Relaxed structures: Ca2ZrPd9

In Ca2ZrPd9, one Pd atom in 18 (site 3 of 4) was replaced by Co or Pt. All runs used one cell of 24 atoms, in which the atoms and the lattice relaxed.

Ca2ZrPd9 (P4/mmm), relaxed in HSE06:
{"group": "P4/mmm", "cell": {"a": 4.062, "c": 12.274}, "sites": [["Ca", "2g", 0, 0, 0.3316], ["Pd", "1c", 0.5, 0.5, 0], ["Pd", "2e", 0, 0.5, 0.5], ["Pd", "2h", 0.5, 0.5, 0.3281], ["Pd", "4i", 0, 0.5, 0.1547], ["Zr", "1a", 0, 0, 0]]}

Ca2ZrPd9 (P4/mmm), relaxed in HSE12s:
{"group": "P4/mmm", "cell": {"a": 4.061, "c": 12.265}, "sites": [["Ca", "2g", 0, 0, 0.3322], ["Pd", "1c", 0.5, 0.5, 0], ["Pd", "2e", 0, 0.5, 0.5], ["Pd", "2h", 0.5, 0.5, 0.3275], ["Pd", "4i", 0, 0.5, 0.1545], ["Zr", "1a", 0, 0, 0]]}

Co substituting for Pd (site 3 of 4) in Ca2ZrPd9 (P4/mmm), 1 in 18, spin-polarized, relaxed in r2SCAN:
{"group": "I4mm", "cell": {"a": 5.763, "c": 24.065}, "sites": [["Ca", "4b", 0, 0.5, 0.1667], ["Ca", "4b", 0, 0.5, 0.335], ["Co", "2a", 0, 0, 0.3294], ["Pd", "2a", 0, 0, 0.1656], ["Pd", "2a", 0, 0, 0.5001], ["Pd", "2a", 0, 0, 0.6647], ["Pd", "2a", 0, 0, 0.8363], ["Pd", "2a", 0, 0, 0.9986], ["Pd", "8c", 0.2473, 0.2473, 0.4198], ["Pd", "8c", 0.2486, 0.2486, 0.2525], ["Pd", "8c", 0.2492, 0.2492, 0.0783], ["Zr", "4b", 0, 0.5, 0.4995]]}

Co substituting for Pd (site 3 of 4) in Ca2ZrPd9 (P4/mmm), 1 in 18, spin-polarized, relaxed in PBEsol:
{"group": "I4mm", "cell": {"a": 5.697, "c": 23.879}, "sites": [["Ca", "4b", 0, 0.5, 0.1667], ["Ca", "4b", 0, 0.5, 0.335], ["Co", "2a", 0, 0, 0.3294], ["Pd", "2a", 0, 0, 0.1655], ["Pd", "2a", 0, 0, 0.4995], ["Pd", "2a", 0, 0, 0.6659], ["Pd", "2a", 0, 0, 0.8356], ["Pd", "2a", 0, 0, 0.9988], ["Pd", "8c", 0.2476, 0.2476, 0.2527], ["Pd", "8c", 0.2477, 0.2477, 0.4191], ["Pd", "8c", 0.2497, 0.2497, 0.0788], ["Zr", "4b", 0, 0.5, 0.4996]]}

Pt substituting for Pd (site 3 of 4) in Ca2ZrPd9 (P4/mmm), 1 in 18, relaxed in r2SCAN:
{"group": "I4mm", "cell": {"a": 5.737, "c": 24.382}, "sites": [["Ca", "4b", 0, 0.5, 0.1658], ["Ca", "4b", 0, 0.5, 0.3345], ["Pd", "2a", 0, 0, 0.1644], ["Pd", "2a", 0, 0, 0.5009], ["Pd", "2a", 0, 0, 0.6644], ["Pd", "2a", 0, 0, 0.8363], ["Pd", "2a", 0, 0, 0.999], ["Pd", "8c", 0.2484, 0.2484, 0.4215], ["Pd", "8c", 0.2491, 0.2491, 0.0783], ["Pd", "8c", 0.2493, 0.2493, 0.7503], ["Pt", "2a", 0, 0, 0.3347], ["Zr", "4b", 0, 0.5, 0.4999]]}

Pt substituting for Pd (site 3 of 4) in Ca2ZrPd9 (P4/mmm), 1 in 18, relaxed in PBEsol:
{"group": "I4mm", "cell": {"a": 5.691, "c": 24.096}, "sites": [["Ca", "4b", 0, 0.5, 0.1659], ["Ca", "4b", 0, 0.5, 0.3344], ["Pd", "2a", 0, 0, 0.1645], ["Pd", "2a", 0, 0, 0.5005], ["Pd", "2a", 0, 0, 0.6647], ["Pd", "2a", 0, 0, 0.8359], ["Pd", "2a", 0, 0, 0.9991], ["Pd", "8c", 0.2489, 0.2489, 0.4209], ["Pd", "8c", 0.2494, 0.2494, 0.0787], ["Pd", "8c", 0.2497, 0.2497, 0.7504], ["Pt", "2a", 0, 0, 0.3348], ["Zr", "4b", 0, 0.5, 0.4999]]}

Pt substituting for Pd (site 3 of 4) in Ca2ZrPd9 (P4/mmm), 1 in 18, relaxed in HSE06:
{"group": "I4mm", "cell": {"a": 5.748, "c": 24.482}, "sites": [["Ca", "4b", 0, 0.5, 0.1659], ["Ca", "4b", 0, 0.5, 0.3344], ["Pd", "2a", 0, 0, 0.1642], ["Pd", "2a", 0, 0, 0.501], ["Pd", "2a", 0, 0, 0.6641], ["Pd", "2a", 0, 0, 0.8366], ["Pd", "2a", 0, 0, 0.9989], ["Pd", "8c", 0.2481, 0.2481, 0.4223], ["Pd", "8c", 0.2491, 0.2491, 0.0774], ["Pd", "8c", 0.2496, 0.2496, 0.7503], ["Pt", "2a", 0, 0, 0.3349], ["Zr", "4b", 0, 0.5, 0.4998]]}

Pt substituting for Pd (site 3 of 4) in Ca2ZrPd9 (P4/mmm), 1 in 18, relaxed in HSE12s:
{"group": "I4mm", "cell": {"a": 5.747, "c": 24.462}, "sites": [["Ca", "4b", 0, 0.5, 0.1663], ["Ca", "4b", 0, 0.5, 0.3341], ["Pd", "2a", 0, 0, 0.1638], ["Pd", "2a", 0, 0, 0.5008], ["Pd", "2a", 0, 0, 0.664], ["Pd", "2a", 0, 0, 0.8367], ["Pd", "2a", 0, 0, 0.9991], ["Pd", "8c", 0.2483, 0.2483, 0.4225], ["Pd", "8c", 0.2493, 0.2493, 0.0772], ["Pd", "8c", 0.2499, 0.2499, 0.2503], ["Pt", "2a", 0, 0, 0.3354], ["Zr", "4b", 0, 0.5, 0.4998]]}
